Crystal record: VGeSn (Fdd2)

VGeSn was built from VGeSi (Fdd2; itself made from TiSi2 by substitution) by replacing Si by Sn.

How was it computed?
Structure relaxed by PBEsol in the program Quantum ESPRESSO. Also run on that structure: r2SCAN (VASP). Relaxed separately: the machine-learned potential SevenNet-l3i5.

Computing times, on virtual CPUs of a shared server
Method | k-points | One run
PBEsol (Quantum ESPRESSO) | 11×11×11 | 13 min on 16 CPUs
r2SCAN (VASP) | 11×11×11 | not given
SevenNet-l3i5 | n/a | under 1 s on 1 CPU
One run is the wall time to compute the 6-atom cell from scratch, at fixed geometry with those k-points, plus any analysis of its bands, orbitals and charges, which differs between methods.

The density of states is a broadened average over interpolated bands, and can be 20% or more from the value at the Fermi level itself. The spins were started parallel, and another order may lie lower.

Where are the atoms?
The crystal is orthorhombic (Fdd2). Its primitive cell in JSON:
{"lattice_angstrom": [[0.0, 4.4879, 4.3691], [2.5846, 0.0, 4.3691], [2.5846, 4.4879, 0.0]], "species": ["Sn", "Sn", "V", "V", "Ge", "Ge"], "fractional": [[0.3291, 0.3291, 0.1709], [0.0791, 0.0791, 0.9209], [0.9906, 0.9906, 0.5094], [0.7406, 0.7406, 0.2594], [0.6803, 0.6803, 0.8197], [0.4303, 0.4303, 0.5697]]}

What does the calculation predict?
Property | Method and value
Formation energy (eV/atom) | PBEsol gives −0.016, SevenNet-l3i5 gives 0.086
Spin moment per atom (μB) | PBEsol gives 0.24, r2SCAN gives 0.32
Volume per atom (Å³) | PBEsol gives 16.89, SevenNet-l3i5 gives 17.83
Density of states at E_F (states/eV per atom) | PBEsol gives 0.59, r2SCAN gives 0.28

It has no band gap in PBEsol, and the states at the Fermi level are mainly V d. In VASP, PBEsol gives a density of states at E_F of 0.67 states/eV per atom.

What is known of its stability?
At 0 K, SevenNet-l3i5 finds it unstable against strain.